Relaxed structures from a DFT study of interstitial Na in CeO2 (Fm-3m)

They can include metastable forms and reference structures, such as a clean host or a free molecule. Learned potentials proposed many of the starting structures, and made any amorphous part.

A periodic cell (Ce20NaO40, charge +1), relaxed in r2SCAN:
61
Lattice="-2.7188 5.4377 8.1565 8.1565 5.4377 2.7188 -8.1565 5.4377 -2.7188" pbc="T T T"
O -6.796 6.795 -1.377
O -4.088 6.793 -1.355
O -4.084 4.075 -1.341
Ce -2.717 2.716 -0.002
Ce -5.442 5.454 0.021
Ce -2.719 8.154 -0.002
O -1.351 4.077 1.335
O 1.359 4.08 1.34
O -1.35 6.793 1.349
O -1.349 9.518 1.349
O -4.069 4.08 1.365
O 4.069 4.08 1.366
O -6.797 6.802 1.363
O -4.058 6.797 1.365
O 1.36 6.795 1.373
O 4.07 6.796 1.379
O -4.055 9.513 1.366
O 1.36 9.517 1.373
Ce 0.005 2.719 2.603
Ce -2.694 5.419 2.722
Ce 2.714 5.417 2.741
Na -8.157 8.157 2.716
Ce -5.325 8.156 2.72
Ce -0.011 8.156 2.702
Ce -2.695 10.895 2.721
O -1.352 4.071 4.075
O 1.361 4.071 4.082
O -4.063 6.795 4.074
O -1.353 6.807 4.073
O 1.361 6.806 4.08
O 4.086 6.793 4.085
O 6.807 6.797 4.054
O -9.519 9.508 4.069
O -6.806 9.509 4.075
O -4.064 9.517 4.075
O -1.356 9.506 4.072
O 1.361 9.505 4.08
O -4.094 12.233 4.075
O -1.352 12.241 4.074
Ce -0.001 5.544 5.434
Ce -2.734 8.155 5.445
Ce 2.733 8.156 5.423
Ce -0.001 10.766 5.434
Ce -5.462 10.856 5.429
Ce -2.832 13.593 5.43
O -4.085 6.793 6.784
O -1.361 6.806 6.789
O 1.353 6.807 6.796
O -4.085 9.519 6.785
O -1.363 9.505 6.788
O 1.355 9.506 6.797
O 4.063 9.517 6.794
O -4.099 12.234 6.786
O -1.359 12.24 6.786
O 1.353 12.241 6.795
Ce -2.712 10.894 8.13
Ce 2.696 10.893 8.149
Ce -2.713 16.293 8.13
Ce 0.011 8.157 8.167
Ce -0.005 13.594 8.268
O 4.056 9.514 9.505

A periodic cell (Ce39NaO78, charge +1), relaxed in r2SCAN:
118
Lattice="-8.1565 5.4377 8.1565 -8.1565 -8.1565 5.4377 8.1565 5.4377 8.1565" pbc="T T T"
O -1.362 -1.357 1.363
Ce -2.721 0.006 2.722
O -4.074 -4.078 4.078
O -4.079 -1.373 4.082
O -1.363 -1.359 4.082
O -4.081 1.364 4.081
O -1.343 1.359 4.079
O 1.363 1.36 4.076
Ce -5.438 -5.423 5.441
Ce -2.709 -2.729 5.443
Ce -5.438 -0.11 5.438
Ce 0.012 -0.013 5.442
Na -5.437 2.719 5.436
Ce -2.608 2.719 5.437
Ce 2.718 2.719 5.438
O -6.797 -6.799 6.791
O -6.797 -4.084 6.798
O -4.079 -4.084 6.799
O -6.798 -1.377 6.799
O -4.078 -1.376 6.798
O -1.359 -1.362 6.8
O -6.795 1.361 6.792
O -4.082 1.363 6.793
O -1.343 1.36 6.797
O 1.362 1.358 6.797
O -6.795 4.073 6.794
O -4.082 4.075 6.793
O -1.344 4.078 6.797
O 1.363 4.078 6.798
O 4.073 4.078 6.798
Ce -8.144 -5.442 8.143
Ce 2.718 5.422 8.144
Ce -5.438 -2.731 8.172
Ce -8.156 0.004 8.15
Ce -2.721 0.004 8.151
Ce 0.012 2.724 8.169
Ce -2.721 5.432 8.153
Ce -5.437 2.72 8.265
O -9.498 -4.078 9.515
O -6.794 -4.077 9.517
O -4.082 -4.077 9.516
O -9.516 -1.357 9.514
O -6.795 -1.353 9.513
O -4.081 -1.353 9.514
O -1.361 -1.357 9.513
O -9.513 1.364 9.515
O -6.798 1.363 9.53
O -4.078 1.363 9.529
O -1.363 1.364 9.516
O 1.36 1.365 9.514
O -6.797 4.08 9.532
O -4.079 4.08 9.533
O -1.358 4.081 9.518
O 1.36 4.081 9.523
O 4.076 4.081 9.521
Ce -8.144 -2.706 10.87
Ce -2.732 -2.706 10.871
Ce -10.866 0.011 10.87
Ce -5.438 -0.003 10.889
Ce -0.011 0.01 10.87
Ce -8.167 2.724 10.885
Ce -2.709 2.724 10.886
Ce 2.718 2.705 10.872
Ce 0.001 5.444 10.879
Ce -5.438 5.453 10.887
O -9.519 -1.36 12.23
O -6.798 -1.361 12.229
O -4.078 -1.361 12.229
O -1.357 -1.36 12.231
O -12.235 -1.345 12.232
O -9.517 1.359 12.235
O -6.801 1.359 12.234
O -4.075 1.359 12.235
O -1.359 1.359 12.234
O 1.354 1.359 12.235
O -6.798 4.08 12.24
O -4.079 4.08 12.239
O -1.358 4.079 12.239
O 1.359 4.065 12.237
O -4.083 6.797 12.234
O -1.376 6.797 12.235
O 1.361 6.801 12.237
Ce -8.167 -0.005 13.583
Ce -2.709 -0.005 13.584
Ce -5.438 2.722 13.58
Ce -0.011 2.708 13.599
Ce -2.732 5.425 13.599
Ce -0.111 8.156 13.595
O -12.237 -1.362 14.947
O -6.797 -1.361 14.935
O -4.08 -1.361 14.937
O -6.799 1.356 14.94
O -4.078 1.356 14.939
O -9.518 -1.362 14.951
O -1.358 -1.362 14.95
O -9.513 1.355 14.954
O -1.363 1.355 14.954
O -6.795 4.072 14.955
O -4.081 4.072 14.956
O -1.361 4.076 14.955
O -4.082 6.797 14.952
O -1.378 6.797 14.954
O -1.376 9.516 14.953
Ce -5.439 -0.001 16.203
Ce -10.889 -0.005 16.3
Ce -8.155 2.715 16.318
Ce -2.721 2.715 16.319
Ce -5.438 5.45 16.297
Ce -2.732 8.161 16.326
Ce 0.001 10.869 16.309
O -9.533 1.359 17.673
O -6.794 1.356 17.676
O -4.081 1.358 17.677
O -6.798 4.095 17.671
O -4.079 4.095 17.67
O -4.079 6.803 17.671
Ce -5.438 2.829 19.031
O -6.798 4.092 20.387

A periodic cell (Ce20NaO40, charge +1), relaxed in HSE06:
61
Lattice="-2.7188 5.4377 8.1565 8.1565 5.4377 2.7188 -8.1565 5.4377 -2.7188" pbc="T T T"
O -6.799 6.794 -1.381
O -4.088 6.792 -1.354
O -4.091 4.076 -1.341
Ce -2.721 2.722 -0.004
Ce -5.443 5.461 0.025
Ce -2.719 8.157 -0.004
O -1.349 4.073 1.336
O 1.358 4.078 1.338
O -1.35 6.793 1.348
O -1.347 9.518 1.349
O -4.073 4.081 1.367
O 4.065 4.08 1.364
O -6.793 6.801 1.362
O -4.054 6.8 1.367
O 1.359 6.795 1.372
O 4.069 6.799 1.379
O -4.056 9.513 1.366
O 1.362 9.517 1.374
Ce 0.007 2.716 2.592
Ce -2.692 5.413 2.72
Ce 2.714 5.417 2.741
Na -8.156 8.156 2.716
Ce -5.314 8.154 2.723
Ce -0.013 8.154 2.7
Ce -2.691 10.894 2.723
O -1.352 4.074 4.072
O 1.365 4.073 4.08
O -4.058 6.795 4.075
O -1.354 6.806 4.073
O 1.363 6.807 4.081
O 4.088 6.793 4.087
O 6.805 6.799 4.051
O -9.52 9.51 4.071
O -6.803 9.511 4.079
O -4.061 9.515 4.075
O -1.351 9.505 4.074
O 1.362 9.504 4.082
O -4.094 12.232 4.077
O -1.355 12.239 4.072
Ce 0.001 5.559 5.436
Ce -2.733 8.157 5.449
Ce 2.735 8.155 5.424
Ce 0.002 10.758 5.436
Ce -5.463 10.853 5.431
Ce -2.844 13.594 5.429
O -4.088 6.794 6.783
O -1.362 6.806 6.788
O 1.355 6.806 6.798
O -4.086 9.518 6.783
O -1.359 9.505 6.788
O 1.353 9.504 6.796
O 4.061 9.517 6.796
O -4.1 12.238 6.785
O -1.364 12.238 6.788
O 1.356 12.239 6.799
Ce -2.715 10.894 8.126
Ce 2.69 10.895 8.147
Ce 0.013 8.153 8.169
Ce -0.005 13.591 8.276
O 4.054 9.514 9.502
Ce 5.442 10.852 10.844

A periodic cell (Ce20NaO40, net moment 1 μB), relaxed in HSE06:
61
Lattice="-2.7188 5.4377 8.1565 8.1565 5.4377 2.7188 -8.1565 5.4377 -2.7188" pbc="T T T"
O -6.74 6.745 -1.435
O -4.06 6.797 -1.352
O -4.085 4.079 -1.328
Ce -2.72 2.719 -0.003
Ce -5.445 5.463 0.027
Ce -2.706 8.157 -0.003
O -1.401 4.125 1.285
O 1.416 4.131 1.284
O -1.337 6.805 1.345
O -1.337 9.509 1.345
O -4.094 4.08 1.375
O 4.096 4.078 1.367
O -6.75 6.759 1.413
O -4.037 6.803 1.36
O 1.365 6.809 1.388
O 4.073 6.797 1.39
O -4.037 9.51 1.359
O 1.365 9.506 1.387
Ce 0.007 2.718 2.594
Ce -2.692 5.412 2.718
Ce 2.712 5.414 2.745
Na -8.155 8.156 2.707
Ce -5.31 8.157 2.717
Ce -0.012 8.156 2.698
Ce -2.692 10.901 2.718
O 6.755 6.751 4.004
O -1.407 4.115 4.128
O 1.407 4.116 4.131
O -4.063 6.794 4.06
O -1.356 6.814 4.061
O 1.348 6.815 4.087
O 4.062 6.796 4.095
O -9.51 9.509 4.101
O -6.8 9.509 4.105
O -4.064 9.519 4.06
O -1.356 9.498 4.06
O 1.349 9.498 4.087
O -4.12 12.238 4.077
O -1.407 12.197 4.129
Ce -0.007 5.559 5.436
Ce -2.738 8.156 5.437
Ce 2.723 8.157 5.421
Ce -5.467 10.85 5.429
Ce -0.007 10.754 5.435
Ce -10.862 10.853 5.406
Ce -2.842 13.594 5.425
O -4.088 6.798 6.759
O -1.371 6.811 6.758
O 1.342 6.804 6.801
O -4.088 9.515 6.759
O -1.371 9.502 6.758
O 1.342 9.508 6.8
O 4.037 9.512 6.796
O -4.088 12.236 6.781
O -1.353 12.241 6.819
O 1.357 12.242 6.825
Ce -2.705 10.898 8.125
Ce 2.69 10.9 8.148
Ce 0.01 8.156 8.172
Ce -0.005 13.594 8.285
O 4.068 9.515 9.5

A periodic cell (Ce20NaO40, charge +1), relaxed in DD-RSH-CAM:
61
Lattice="-2.7188 5.4377 8.1565 8.1565 5.4377 2.7188 -8.1565 5.4377 -2.7188" pbc="T T T"
O -6.803 6.797 -1.384
O -4.092 6.791 -1.354
O -4.091 4.072 -1.337
Ce -2.72 2.718 -0.003
Ce -5.45 5.467 0.034
Ce -2.719 8.157 -0.003
O -1.348 4.071 1.331
O 1.354 4.076 1.335
O -1.346 6.792 1.348
O -1.345 9.52 1.349
O -4.07 4.083 1.371
O 4.064 4.082 1.364
O -6.79 6.8 1.361
O -4.053 6.802 1.369
O 1.365 6.797 1.378
O 4.066 6.802 1.381
O -4.052 9.51 1.368
O 1.365 9.515 1.377
Ce 0.006 2.717 2.584
Ce -2.682 5.407 2.728
Na -8.156 8.156 2.716
Ce -5.305 8.156 2.722
Ce -0.014 8.156 2.697
Ce -2.682 10.904 2.726
Ce 2.708 5.407 2.752
O 6.809 6.802 4.049
O -1.355 4.073 4.069
O 1.366 4.072 4.078
O -4.056 6.797 4.07
O -1.347 6.808 4.075
O 1.36 6.808 4.087
O 4.086 6.792 4.09
O -9.523 9.511 4.072
O -6.801 9.512 4.081
O -4.057 9.515 4.072
O -1.347 9.504 4.075
O 1.359 9.504 4.088
O -4.099 12.235 4.08
O -1.356 12.238 4.069
Ce 0.001 5.562 5.434
Ce -2.737 8.155 5.449
Ce 2.737 8.155 5.42
Ce -5.474 10.845 5.424
Ce 0 10.75 5.435
Ce -2.85 13.594 5.428
O -4.087 6.792 6.78
O -1.359 6.807 6.782
O 1.348 6.809 6.795
O -4.086 9.52 6.78
O -1.359 9.503 6.783
O 1.348 9.504 6.795
O 4.057 9.514 6.8
O -4.104 12.24 6.783
O -1.365 12.237 6.79
O 1.356 12.239 6.801
Ce -2.708 10.904 8.118
Ce 2.683 10.905 8.142
Ce -2.708 16.282 8.117
Ce 0.015 8.155 8.173
Ce -0.007 13.594 8.285
O 4.052 9.509 9.5

A periodic cell (Ce20NaO40, net moment 1 μB), relaxed in DD-RSH-CAM:
61
Lattice="-2.7188 5.4377 8.1565 8.1565 5.4377 2.7188 -8.1565 5.4377 -2.7188" pbc="T T T"
O -6.74 6.736 -1.437
O -4.083 4.079 -1.327
Ce -2.723 2.719 -0.002
Ce -5.447 5.462 0.03
Ce -2.702 8.157 -0.004
O -1.411 4.131 1.279
O 1.416 4.138 1.281
O -1.335 6.806 1.345
O -1.335 9.508 1.346
O -4.099 4.079 1.379
O 4.092 4.076 1.364
O -6.742 6.753 1.423
O -4.034 6.805 1.355
O 1.366 6.81 1.389
O 4.074 6.796 1.391
O -4.034 9.509 1.355
O 1.367 9.504 1.388
Ce 0.006 2.718 2.595
Ce -2.688 5.411 2.718
Ce 2.709 5.414 2.749
Na -8.154 8.157 2.699
Ce -5.304 8.157 2.715
Ce -0.013 8.156 2.695
Ce -2.688 10.902 2.719
O 6.746 6.744 3.997
O -1.406 4.124 4.132
O 1.415 4.123 4.141
O -4.064 6.793 4.057
O -1.355 6.816 4.061
O 1.347 6.816 4.088
O 4.057 6.796 4.098
O -9.508 9.508 4.101
O -6.801 9.507 4.108
O -4.064 9.52 4.058
O -1.354 9.497 4.061
O 1.347 9.496 4.088
O -4.118 12.24 4.08
O -1.407 12.19 4.133
Ce -0.007 5.563 5.434
Ce -2.74 8.157 5.435
Ce 2.723 8.156 5.42
Ce -5.47 10.846 5.428
Ce -0.006 10.75 5.433
Ce -2.846 13.594 5.43
O -4.087 6.798 6.756
O -1.372 6.812 6.758
O 1.341 6.805 6.801
O -4.086 9.514 6.756
O -1.372 9.502 6.758
O 1.341 9.508 6.801
O 4.038 9.511 6.799
O -6.782 12.236 6.801
O -4.088 12.236 6.781
O -1.351 12.242 6.819
O 1.356 12.243 6.827
Ce -2.704 10.902 8.124
Ce 2.686 10.904 8.147
Ce -2.705 16.286 8.124
Ce 0.012 8.156 8.17
Ce -0.004 13.594 8.288
O 4.068 9.514 9.5
